Cd4Sn3GeAs8 (I-4m2)

This crystal was derived from ZnGeAs2 (P-4m2) by replacing Zn by Cd, then replacing 75% of the Ge by Sn in an ordered pattern.

Method
Structure relaxed by r2SCAN in the program VASP. Relaxed separately: PBEsol (VASP) and the machine-learned potential PET-OMAD-S.

Computing times, on virtual CPUs of a shared Intel Xeon server
Method | k-points | One run
r2SCAN (VASP) | 5×5×5 | 3.1 min on 12 CPUs
PBEsol (VASP) | 5×5×5 | 3.9 min on 4 CPUs
HSE06 (VASP) | 3×3×3 | 27 min on 16 CPUs
PET-OMAD-S | n/a | under 1 s on 1 CPU
One run is the wall time to compute the 16-atom cell from scratch, at fixed geometry with those k-points, plus any analysis of its bands, orbitals and charges, which differs between methods.

Structure
data_Cd4Sn3GeAs8
_symmetry_space_group_name_H-M 'I-4m2'
_symmetry_Int_Tables_number 119
_cell_length_a 8.456
_cell_length_b 8.456
_cell_length_c 12.373
_cell_angle_alpha 90
_cell_angle_beta 90
_cell_angle_gamma 90
loop_
_atom_site_label
_atom_site_fract_x
_atom_site_fract_y
_atom_site_fract_z
Cd1 0.2483 0.2483 0
Sn1 0 0.5 0.25
Sn2 0 0 0.2508
Ge1 0.5 0 0.25
As1 0 0.2506 0.3762
As2 0.2612 0 0.1297

Cd has 4 As at 2.62 to 2.65 Å; Sn has 4 As at 2.62 to 2.67 Å; Ge has 4 As at 2.51 Å.

Stability
At 0 K, PET-OMAD-S finds no imaginary vibration at the zone centre. Its r2SCAN energy of mixing from CdGeAs2 and CdSnAs2 in the P-4m2 structure is +5 meV/atom.

Properties
Property | r2SCAN | PBEsol | PET-OMAD-S
Formation energy (eV/atom) | −0.149 | −0.041 | −0.051
Volume per atom (Å³) | 27.65 | 27.33 | 27.28
Bulk modulus (GPa) | n/a | n/a | 55

It has no band gap in r2SCAN.